Relaxed structures: GaAlAsSb

In GaAlAsSb, one Ga atom in 9 (site 1 of 3) was replaced by Mg, Zn or Ge. All runs used one cell of 36 atoms, in which the atoms and the lattice relaxed.

GaAlAsSb (Cm), relaxed in r2SCAN:
{"group": "Cm", "cell": {"a": 18.17, "b": 4.187, "c": 8.372, "beta": 103.32}, "sites": [["Al", "2a", 0.177, 0.5, 0.336], ["Al", "2a", 0.3288, 0, 0.6775], ["Al", "2a", 0.33, 0, 0.1523], ["As", "2a", 0.2512, 0.5, 0.6311], ["As", "2a", 0.2537, 0.5, 0.1222], ["As", "2a", 0.4125, 0, 0.9561], ["Ga", "2a", 0.0007, 0, 0.4986], ["Ga", "2a", 0.1721, 0.5, 0.8396], ["Ga", "2a", 0.4913, 0.5, 0.9961], ["Sb", "2a", 0.0837, 0, 0.7961], ["Sb", "2a", 0.0862, 0, 0.2875], ["Sb", "2a", 0.4127, 0, 0.4568]]}

GaAlAsSb (Cm), relaxed in PBEsol:
{"group": "Cm", "cell": {"a": 18.115, "b": 4.18, "c": 8.352, "beta": 103.33}, "sites": [["Al", "2a", 0.1772, 0.5, 0.3361], ["Al", "2a", 0.3287, 0, 0.6777], ["Al", "2a", 0.3301, 0, 0.1521], ["As", "2a", 0.2511, 0.5, 0.6316], ["As", "2a", 0.2538, 0.5, 0.122], ["As", "2a", 0.4129, 0, 0.9563], ["Ga", "2a", 0.0007, 0, 0.4983], ["Ga", "2a", 0.1719, 0.5, 0.8397], ["Ga", "2a", 0.4913, 0.5, 0.996], ["Sb", "2a", 0.0836, 0, 0.7961], ["Sb", "2a", 0.0862, 0, 0.2872], ["Sb", "2a", 0.4126, 0, 0.4568]]}

GaAlAsSb (Cm), relaxed in r2SCAN+D3(BJ):
{"group": "Cm", "cell": {"a": 18.076, "b": 4.167, "c": 8.332, "beta": 103.32}, "sites": [["Al", "2a", 0.17, 0.5, 0.8478], ["Al", "2a", 0.1713, 0.5, 0.3224], ["Al", "2a", 0.3228, 0, 0.6639], ["As", "2a", 0.0874, 0.5, 0.0439], ["As", "2a", 0.2462, 0, 0.8778], ["As", "2a", 0.2488, 0, 0.3687], ["Ga", "2a", 0.0088, 0, 0.0039], ["Ga", "2a", 0.3279, 0, 0.1603], ["Ga", "2a", 0.4993, 0.5, 0.5016], ["Sb", "2a", 0.0874, 0.5, 0.5432], ["Sb", "2a", 0.4137, 0.5, 0.7127], ["Sb", "2a", 0.4163, 0.5, 0.2039]]}

Mg substituting for Ga (site 1 of 3) in GaAlAsSb (Cm), 1 in 9, relaxed in r2SCAN:
36
Lattice="-1.9182 4.1831 8.1406 -9.163 6.2761 -0.0128 -9.1626 -6.2755 -0.0116" pbc="T T T"
As -13.942 -2.075 1
As -4.726 0.001 0.99
As -13.94 2.075 0.984
Al -12.575 -0.001 1.231
Al -3.416 2.137 1.226
Al -12.582 4.141 1.206
Sb -8.145 -2.097 2.284
Sb -8.13 2.098 2.325
Sb -8.094 6.271 2.364
Al -6.563 -0.011 2.697
Al -15.735 2.085 2.73
Al -6.556 4.2 2.78
Sb -11.626 -0.013 3.715
Sb -2.458 2.097 3.717
Sb -11.621 4.191 3.696
Ga -10.047 -2.095 4.068
Ga -10.085 2.088 4.053
Ga -10.06 6.283 4.059
As -5.767 -0.008 5.082
As -14.92 2.116 5.098
As -5.738 4.168 5.157
Al -13.609 0.033 5.503
Al -4.429 2.05 5.517
Al -13.586 4.194 5.493
Sb -9.149 2.085 6.481
Sb -18.285 4.184 6.479
Sb -9.153 6.283 6.501
Ga -7.585 -0.02 6.797
Ga -16.748 2.112 6.8
Ga -7.598 4.184 6.829
As -12.666 0.104 7.75
As -12.606 4.191 7.768
As -12.659 8.255 7.755
Ga -11.278 2.109 8.068
Mg -2.199 4.182 8.112
Ga -11.266 6.259 8.102

Mg substituting for Ga (site 1 of 3) in GaAlAsSb (Cm), 1 in 9, relaxed in PBEsol:
36
Lattice="-1.9126 4.175 8.1175 -9.1385 6.2642 -0.0135 -9.1378 -6.2631 -0.0121" pbc="T T T"
As -13.907 -2.069 0.995
As -4.708 0.001 0.984
As -13.905 2.07 0.979
Al -12.539 -0.001 1.229
Al -3.408 2.136 1.224
Al -12.549 4.13 1.203
Sb -8.125 -2.093 2.272
Sb -8.104 2.095 2.316
Sb -8.072 6.257 2.346
Al -6.543 -0.013 2.685
Al -15.695 2.083 2.721
Al -6.536 4.192 2.776
Sb -11.592 -0.015 3.706
Sb -2.447 2.095 3.707
Sb -11.587 4.184 3.685
Ga -10.057 2.084 4.04
Ga -10.029 6.272 4.045
Ga -10.015 -2.091 4.062
As -5.757 -0.009 5.066
As -14.884 2.115 5.084
As -5.722 4.159 5.148
Al -13.576 0.035 5.482
Al -4.417 2.042 5.497
Al -13.549 4.188 5.476
Sb -9.123 2.081 6.464
Sb -18.244 4.176 6.473
Sb -9.127 6.272 6.483
Ga -7.566 -0.022 6.778
Ga -16.706 2.11 6.781
Ga -7.579 4.176 6.81
As -12.629 0.112 7.725
As -12.565 4.184 7.747
As -12.619 8.23 7.732
Ga -11.245 2.11 8.041
Mg -2.213 4.174 8.089
Ga -11.228 6.243 8.08

Mg substituting for Ga (site 1 of 3) in GaAlAsSb (Cm), 1 in 9, relaxed in r2SCAN+D3(BJ):
36
Lattice="-1.9083 4.1624 8.0998 -9.1168 6.2451 -0.0131 -9.1164 -6.2445 -0.0117" pbc="T T T"
As -13.871 -2.065 0.995
As -4.7 0.001 0.985
As -13.869 2.065 0.979
Al -12.511 -0.001 1.224
Al -3.399 2.126 1.22
Al -12.518 4.12 1.2
Sb -8.104 -2.087 2.271
Sb -8.087 2.088 2.312
Sb -8.053 6.239 2.346
Al -6.527 -0.012 2.683
Al -15.655 2.075 2.716
Al -6.521 4.179 2.767
Sb -11.568 -0.013 3.696
Sb -2.446 2.087 3.698
Sb -11.563 4.171 3.677
Ga -9.995 -2.084 4.05
Ga -10.034 2.078 4.032
Ga -10.008 6.252 4.037
As -5.74 -0.008 5.056
As -14.846 2.106 5.072
As -5.709 4.148 5.132
Al -13.542 0.032 5.474
Al -4.408 2.039 5.488
Al -13.519 4.174 5.465
Sb -9.103 2.075 6.45
Sb -18.197 4.163 6.452
Sb -9.106 6.252 6.469
Ga -7.546 -0.021 6.765
Ga -16.664 2.102 6.767
Ga -7.559 4.164 6.796
As -12.601 0.104 7.71
As -12.541 4.17 7.729
As -12.593 8.213 7.715
Ga -11.221 2.1 8.026
Mg -2.195 4.161 8.071
Ga -11.207 6.227 8.061

Zn substituting for Ga (site 1 of 3) in GaAlAsSb (Cm), 1 in 9, relaxed in r2SCAN:
36
Lattice="-1.9173 4.1706 8.1403 -9.1168 6.2537 -0.0012 -9.1099 -6.2437 -0.0069" pbc="T T T"
As -13.851 -2.07 0.998
As -4.714 0.003 0.993
As -13.851 2.085 0.993
Al -12.503 0.006 1.235
Al -3.379 2.105 1.223
Al -12.493 4.158 1.215
Sb -8.101 -2.087 2.311
Sb -8.095 2.095 2.325
Sb -8.105 6.252 2.288
Al -6.527 0 2.72
Al -15.652 2.07 2.738
Al -6.535 4.197 2.756
Sb -11.577 -0.002 3.721
Sb -2.461 2.087 3.717
Sb -11.571 4.183 3.708
Ga -10.01 -2.077 4.085
Ga -10.037 2.088 4.061
Ga -10.008 6.266 4.053
As -5.747 0.001 5.112
As -14.855 2.1 5.122
As -5.736 4.166 5.144
Al -13.529 0.022 5.533
Al -4.41 2.073 5.534
Al -13.527 4.179 5.51
Sb -9.116 2.083 6.489
Sb -18.264 4.176 6.524
Sb -9.118 6.265 6.494
Ga -7.574 -0.02 6.819
Ga -16.686 2.124 6.82
Ga -7.572 4.175 6.833
As -12.542 0.009 7.776
As -12.542 4.179 7.778
As -12.542 8.339 7.776
Ga -11.219 2.078 8.09
Zn -2.133 4.172 8.108
Ga -11.215 6.274 8.101

Zn substituting for Ga (site 1 of 3) in GaAlAsSb (Cm), 1 in 9, relaxed in PBEsol:
36
Lattice="-1.9121 4.1583 8.1147 -9.0942 6.2363 -0.0022 -9.0893 -6.2292 -0.0059" pbc="T T T"
As -13.82 -2.067 0.993
As -4.699 0.002 0.989
As -13.819 2.077 0.987
Al -12.473 0.004 1.232
Al -3.369 2.1 1.219
Al -12.462 4.144 1.21
Sb -8.081 -2.083 2.302
Sb -8.073 2.089 2.314
Sb -8.087 6.234 2.265
Al -6.509 -0.002 2.711
Al -15.614 2.06 2.729
Al -6.518 4.187 2.748
Sb -11.55 -0.006 3.712
Sb -2.455 2.081 3.708
Sb -11.543 4.171 3.697
Ga -10.012 2.08 4.046
Ga -9.98 6.247 4.035
Ga -9.984 -2.076 4.073
As -5.738 0 5.1
As -14.825 2.092 5.109
As -5.723 4.154 5.131
Al -13.499 0.02 5.518
Al -4.4 2.065 5.518
Al -13.495 4.166 5.492
Sb -9.094 2.075 6.47
Sb -18.23 4.162 6.513
Sb -9.097 6.247 6.473
Ga -7.56 -0.026 6.797
Ga -16.651 2.117 6.799
Ga -7.556 4.162 6.813
As -12.5 0 7.755
As -12.504 4.165 7.755
As -12.499 8.321 7.755
Ga -11.192 2.07 8.064
Zn -2.133 4.159 8.079
Ga -11.187 6.254 8.074

Zn substituting for Ga (site 1 of 3) in GaAlAsSb (Cm), 1 in 9, relaxed in r2SCAN+D3(BJ):
36
Lattice="-1.9085 4.1543 8.1095 -9.0633 6.2273 0.0026 -9.051 -6.2093 -0.0079" pbc="T T T"
As -13.765 -2.053 0.995
As -4.686 0.004 0.989
As -13.766 2.081 0.992
Al -12.425 0.012 1.232
Al -3.36 2.096 1.219
Al -12.416 4.147 1.215
Sb -8.051 -2.076 2.299
Sb -8.046 2.089 2.317
Sb -8.06 6.225 2.277
Al -6.487 0.003 2.71
Al -15.555 2.067 2.733
Al -6.496 4.182 2.748
Sb -11.509 0.004 3.708
Sb -2.45 2.079 3.702
Sb -11.502 4.17 3.696
Ga -9.975 2.084 4.046
Ga -9.946 6.245 4.043
Ga -9.946 -2.06 4.07
As -5.715 0.004 5.092
As -14.765 2.099 5.104
As -5.705 4.15 5.124
Al -13.448 0.03 5.513
Al -4.387 2.068 5.514
Al -13.446 4.168 5.493
Sb -9.063 2.079 6.464
Sb -18.157 4.165 6.501
Sb -9.066 6.242 6.473
Ga -7.529 -0.012 6.796
Ga -16.584 2.125 6.798
Ga -7.528 4.161 6.809
As -12.465 0.016 7.745
As -12.465 4.167 7.75
As -12.466 8.306 7.747
Ga -11.153 2.076 8.06
Zn -2.124 4.158 8.078
Ga -11.149 6.251 8.074

Ge substituting for Ga (site 1 of 3) in GaAlAsSb (Cm), 1 in 9, relaxed in r2SCAN:
36
Lattice="-1.9206 4.2226 8.1365 -9.0843 6.335 0.0085 -9.0834 -6.3337 0.0092" pbc="T T T"
As -13.791 -2.105 1.013
As -4.685 -0.001 0.992
As -13.795 2.108 1.011
Al -3.382 2.126 1.239
Al -12.464 4.209 1.249
Al -12.468 0.003 1.252
Sb -8.055 2.106 2.346
Sb -8.075 -2.1 2.357
Sb -8.049 6.33 2.364
Al -6.504 -0.003 2.731
Al -15.606 2.13 2.737
Al -6.504 4.209 2.742
Sb -11.544 0.009 3.731
Sb -2.46 2.111 3.719
Sb -11.541 4.214 3.728
Ga -10.047 -2.106 4.076
Ga -10.02 2.11 4.067
Ga -10.044 6.331 4.057
As -5.732 -0.009 5.128
As -14.825 2.123 5.135
As -5.71 4.223 5.146
Al -13.506 0.023 5.518
Al -4.417 2.09 5.512
Al -13.502 4.224 5.52
Sb -9.088 2.12 6.495
Sb -18.163 4.224 6.508
Sb -9.085 6.325 6.479
Ga -7.57 0.016 6.841
Ga -7.558 4.222 6.829
Ga -16.656 2.098 6.852
As -12.51 0.099 7.786
As -12.518 4.227 7.788
As -12.506 8.346 7.788
Ga -11.165 2.16 8.119
Ge -2.13 4.221 8.105
Ga -11.154 6.288 8.112

Ge substituting for Ga (site 1 of 3) in GaAlAsSb (Cm), 1 in 9, relaxed in PBEsol:
36
Lattice="-1.9201 4.2123 8.1197 -9.0615 6.3193 0.0135 -9.0607 -6.3182 0.014" pbc="T T T"
As -13.754 -2.1 1.013
As -4.677 -0.001 0.988
As -13.757 2.103 1.012
Al -3.376 2.117 1.238
Al -12.436 0.002 1.255
Al -12.435 4.202 1.254
Sb -8.036 2.101 2.345
Sb -8.054 -2.096 2.358
Sb -8.031 6.314 2.364
Al -6.485 -0.002 2.729
Al -15.562 2.124 2.738
Al -6.485 4.198 2.738
Sb -11.52 0.01 3.732
Sb -2.46 2.107 3.715
Sb -11.517 4.202 3.728
Ga -10.026 -2.101 4.07
Ga -9.997 2.105 4.061
Ga -10.025 6.316 4.051
As -5.722 -0.009 5.123
As -14.794 2.115 5.134
As -5.706 4.213 5.138
Al -13.478 0.018 5.514
Al -4.413 2.089 5.503
Al -13.474 4.212 5.517
Sb -9.072 2.113 6.487
Sb -18.12 4.214 6.501
Sb -9.069 6.311 6.468
Ga -7.555 0.017 6.829
Ga -16.62 2.091 6.844
Ga -7.549 4.211 6.817
As -12.474 0.085 7.78
As -12.483 4.216 7.78
As -12.471 8.339 7.781
Ga -11.138 2.151 8.111
Ge -2.12 4.211 8.088
Ga -11.128 6.276 8.101

Ge substituting for Ga (site 1 of 3) in GaAlAsSb (Cm), 1 in 9, relaxed in r2SCAN+D3(BJ):
36
Lattice="-1.9102 4.2035 8.0965 -9.0322 6.3065 0.0091 -9.0312 -6.3051 0.0099" pbc="T T T"
As -13.71 -2.095 1.009
As -4.656 -0.001 0.987
As -13.715 2.099 1.008
Al -12.397 0.003 1.246
Al -3.362 2.116 1.231
Al -12.392 4.19 1.242
Sb -8.028 -2.09 2.346
Sb -8.007 2.096 2.334
Sb -8.003 6.3 2.35
Al -6.463 -0.003 2.718
Al -15.516 2.12 2.724
Al -6.464 4.19 2.73
Sb -11.48 0.01 3.714
Sb -2.448 2.101 3.701
Sb -11.477 4.195 3.71
Ga -9.962 2.101 4.046
Ga -9.987 6.302 4.036
Ga -9.991 -2.096 4.057
As -5.701 -0.01 5.105
As -14.743 2.113 5.111
As -5.676 4.204 5.121
Al -13.43 0.023 5.492
Al -4.393 2.08 5.486
Al -13.427 4.204 5.494
Sb -9.032 6.296 6.447
Sb -9.036 2.111 6.464
Sb -18.063 4.205 6.48
Ga -7.529 0.015 6.81
Ga -16.563 2.089 6.821
Ga -7.514 4.202 6.796
As -12.435 0.101 7.748
As -12.445 4.208 7.75
As -12.431 8.306 7.75
Ga -11.101 2.154 8.081
Ge -2.125 4.202 8.065
Ga -11.089 6.257 8.073
